PdNiGeSi (Pmn21)

The starting structure is that of NiGe (Pnma), with half of the Ge replaced by Si and half of the Ni replaced by Pd in one ordered arrangement.

Method
Structure relaxed by PBEsol in the program VASP. Relaxed separately: the machine-learned potential PET-OMat-S.

Computing times, on virtual CPUs of a shared server
Method | k-points | One run
PBEsol (VASP) | 11×6×6 | 2.4 min on 2 CPUs
revTPSS (VASP) | 11×6×6 | 4.7 min on 4 CPUs
PET-OMat-S | n/a | under 1 s on 1 CPU
One run is the wall time to compute the 8-atom cell from scratch, at fixed geometry with those k-points, plus any analysis of its bands, orbitals and charges, which differs between methods.

The density of states is a broadened average over interpolated bands, and can be 20% or more from the value at the Fermi level itself. The properties listed below are for a state with no moment on Ni.

Structure
The crystal is orthorhombic (Pmn21). Its primitive cell in JSON:
{"lattice_angstrom": [[3.3442, 0.0, 0.0], [0.0, 5.6097, 0.0], [0.0, 0.0, 5.9247]], "species": ["Si", "Si", "Ni", "Ni", "Ge", "Ge", "Pd", "Pd"], "fractional": [[0.5, 0.0777, 0.9196], [0.0, 0.9223, 0.4196], [0.0, 0.2416, 0.6918], [0.5, 0.7584, 0.1918], [0.0, 0.4412, 0.0734], [0.5, 0.5588, 0.5734], [0.5, 0.2247, 0.3152], [0.0, 0.7753, 0.8152]]}

Properties
Property | Method and value
Formation energy (eV/atom) | PBEsol gives −0.477, PET-OMat-S gives −0.385
Volume per atom (Å³) | PBEsol gives 13.89, PET-OMat-S gives 14.41
Bulk modulus (GPa) | PET-OMat-S gives 136
Density of states within 0.4 eV of E_F (states/eV per atom) | PBEsol gives 0.30

It has no band gap in PBEsol.

Stability
At 0 K, PET-OMat-S finds no imaginary vibration in a supercell of 16 atoms.